Crystal record: MgZnNi4O8 (I-4)

This crystal was modelled from MgNi2O4 (I41/a) by replacing 50% of the Mg by Zn in an ordered pattern.

Method
PBEsol: plane-wave DFT (VASP), gave the structure
SevenNet-0: machine-learned potential, relaxed for itself

Computing times, on virtual CPUs of a shared server
Method | k-points | Work | Runs | Total CPU time
PBEsol (VASP) | 7×7×7 | 3 cells of 14 atoms, relaxed | 33 | 7.5 h
rSCAN (VASP) | 7×7×7 | 3 cells of 14 atoms, relaxed | 15 | 17 h
SevenNet-0 | n/a | 3 cells of 14 atoms, relaxed, some with phonons | 57 | 0.5 min
This crystal was computed as one of a series. A total includes any relaxation, mostly from another method's geometry, and further runs for band edges, spin states, other properties or references, whose cells and meshes can differ.

PBEsol often misses the gap of magnetic compounds like this one. The density of states is a broadened average over interpolated bands, and can be 20% or more from the value at the Fermi level itself. Bulk MgZnNi4O8 was computed with parallel spins. At its relaxed geometry under PBEsol, one antiparallel start ends about 20 meV per magnetic atom higher, and no other order was tried.

Structure
The crystal is tetragonal (I-4). Its primitive cell in POSCAR format:
MgZnNi4O8
1.0
-2.9113 2.9113 4.0326
2.9113 -2.9113 4.0326
2.9113 2.9113 -4.0326
O Zn Mg Ni
8 1 1 4
Direct
0.5839 0.844 0.7068
0.156 0.8628 0.74
0.1229 0.4161 0.26
0.6133 0.3739 0.2085
0.6261 0.8345 0.2394
0.5952 0.3867 0.7606
0.1372 0.8771 0.2932
0.1655 0.4048 0.7915
0.75 0.25 0.5
0 0 0
0.3744 0.6248 0.7482
0.8766 0.6262 0.2518
0.3738 0.6256 0.2504
0.3752 0.1234 0.7496

Properties
Method | Formation energy (eV/atom) | Spin moment per atom (μB) | Volume per atom (Å³) | Density of states within 0.4 eV of E_F (states/eV per atom)
PBEsol | −1.229 | 0.28 | 9.77 | 0.45
SevenNet-0 | n/a | n/a | 10.33 | n/a

It has no band gap in PBEsol, and the states at the Fermi level are mainly Ni d and O p.

Stability
At 0 K, SevenNet-0 finds it unstable against strain. Local-orbital LDA in the program SIESTA relaxes the crystal into a higher symmetry, or very nearly so.